Relaxed structures: Mn2AlB2

In Mn2AlB2, a fraction x of the Al atoms was replaced by Ga. Every composition used one cell of 15 atoms with 3 of these sites, and the atoms and the lattice relaxed.

Mn2AlB2 (Cmmm), spin-polarized, relaxed in PBEsol (GPAW):
{"group": "Cmmm", "cell": {"a": 2.876, "b": 11.018, "c": 2.804}, "sites": [["Al", "2c", 0, 0.5, 0.5], ["B", "4j", 0, 0.2943, 0.5], ["Mn", "4i", 0, 0.1446, 0]]}

Mn2GaB2 (Cmmm), spin-polarized, relaxed in PBEsol (GPAW):
{"group": "Cmmm", "cell": {"a": 2.88, "b": 11.173, "c": 2.813}, "sites": [["B", "4j", 0, 0.2929, 0.5], ["Ga", "2c", 0, 0.5, 0.5], ["Mn", "4i", 0, 0.1475, 0]]}
